Relaxed structures: PtSi

One point defect at a time was put into PtSi: Pt vacancy; Si-on-Pt antisite; O interstitial. The perfect cell has 32 atoms. Its lattice was held, and the atoms relaxed.

A neutral O interstitial in PtSi (Pnma), 32-atom cell, relaxed in PBEsol:
33
Lattice="-5.5847 0 -5.9131 5.5847 0 -5.9131 5.5847 -7.2147 0" pbc="T T T"
Pt -0.021 -0.731 -10.519
Pt 2.803 -4.502 -10.038
Si 0.906 -2.706 -9.48
Si 6.514 -6.174 -9.329
Si 4.485 -4.272 -8.374
Si -1.035 -0.814 -8.336
Pt 2.748 -6.366 -7.781
Pt 8.332 -6.26 -7.781
Pt 2.635 -2.706 -7.761
Pt 5.51 -6.037 -7.101
Pt -0.091 -2.706 -7.15
Si 1.743 -4.564 -6.52
Si 1.743 -0.847 -6.52
Si 7.39 -4.523 -6.398
Pt 5.85 -2.706 -6.38
Si -3.779 -0.888 -6.398
Si -1.803 -2.706 -5.464
Si 3.683 -2.706 -5.525
Si 3.737 -6.306 -5.449
Si 9.322 -6.319 -5.449
Pt -0.012 -4.599 -4.972
Pt -0.012 -0.812 -4.972
Pt 5.564 -4.68 -4.606
Pt 2.753 -4.503 -4.138
Pt -2.781 -0.909 -4.124
Pt 2.753 -0.908 -4.138
Si 1.151 -2.706 -3.814
Si 6.514 -6.452 -3.416
O -0.23 -2.706 -2.787
Si -1.099 -1.139 -2.461
Si 4.55 -4.597 -2.423
Pt 2.764 -2.706 -1.852
Pt 5.51 -6.588 -1.188
